Relaxed structures: ScInSiGeO7

Biaxial strain was applied to ScInSiGeO7 in the (001) plane. Positive strain is tensile. Indices refer to the conventional cell of the ordered crystal (P1). The atoms and the rest of the lattice relaxed, so that the only stress is the imposed one.

ScInSiGeO7 (P1), -2.4% biaxial strain in the (001) plane, relaxed in PBEsol:
11
Lattice="-0.7306 -1.5377 -5.2747 -0.6545 5.2656 -0.0108 4.7134 0.0008 0.0095" pbc="T T T"
O 1.485 -1.468 -5.089
O 2.583 1.798 -4.915
Si 1.692 2.894 -4.08
In -0.672 0.535 -3.723
O 2.677 3.877 -3.208
O 0.572 2.203 -3.096
O 0.669 -0.308 -2.14
O 3.003 1.433 -2.079
Sc 3.997 3.155 -1.622
Ge 1.594 0.861 -1.244
O 0.668 2.125 -0.455

ScInSiGeO7 (P1), -1.2% biaxial strain in the (001) plane, relaxed in PBEsol:
11
Lattice="-0.7343 -1.5605 -5.2136 -0.6626 5.3303 -0.0064 4.7714 0.0008 0.0047" pbc="T T T"
O 1.523 -1.507 -5.049
O 2.628 1.828 -4.862
Si 1.725 2.924 -4.033
In -0.691 0.54 -3.659
O 2.709 3.92 -3.166
O 0.592 2.225 -3.06
O 0.671 -0.305 -2.115
O 3.029 1.469 -2.053
Sc 4.062 3.193 -1.616
Ge 1.609 0.877 -1.235
O 0.666 2.128 -0.439

ScInSiGeO7 (P1), +1.2% biaxial strain in the (001) plane, relaxed in PBEsol:
11
Lattice="-0.7421 -1.6116 -5.0933 -0.6787 5.4598 0.0086 4.8873 0.0009 -0.0048" pbc="T T T"
O 0.904 3.875 -4.955
O 2.713 1.887 -4.762
Si 1.789 2.982 -3.942
In 4.162 0.543 -3.533
O 2.779 3.998 -3.084
O 0.643 2.262 -2.978
O 0.678 -0.303 -2.066
O 3.09 1.529 -1.994
Sc -0.702 3.267 -1.597
Ge 1.636 0.912 -1.219
O 0.664 2.141 -0.405

ScInSiGeO7 (P1), +2.4% biaxial strain in the (001) plane, relaxed in PBEsol:
11
Lattice="-0.747 -1.6377 -5.034 -0.6867 5.5245 0.0171 4.9453 0.0009 -0.0089" pbc="T T T"
O 0.921 3.909 -4.898
O 2.751 1.917 -4.716
Si 1.82 3.012 -3.897
In 4.203 0.54 -3.472
O 2.816 4.034 -3.044
O 0.672 2.279 -2.935
O 0.683 -0.303 -2.039
O 3.122 1.553 -1.965
Sc -0.701 3.303 -1.585
Ge 1.648 0.931 -1.211
O 0.662 2.15 -0.389

ScInSiGeO7 (P1), +2.4% biaxial strain in the (001) plane, other dimensions held, relaxed in PBEsol:
11
Lattice="-0.7552 -1.6246 -5.1526 -0.6868 5.5246 0.0017 4.9454 0.0008 -0.0008" pbc="T T T"
O 0.967 3.934 -5.033
O 2.748 1.924 -4.816
Si 1.818 3.025 -3.991
In -0.731 0.562 -3.56
O 2.818 4.043 -3.126
O 0.634 2.323 -3.042
O 0.669 -0.294 -2.064
O 3.092 1.556 -2.03
Sc 4.227 3.298 -1.625
Ge 1.66 0.905 -1.21
O 0.647 2.127 -0.413
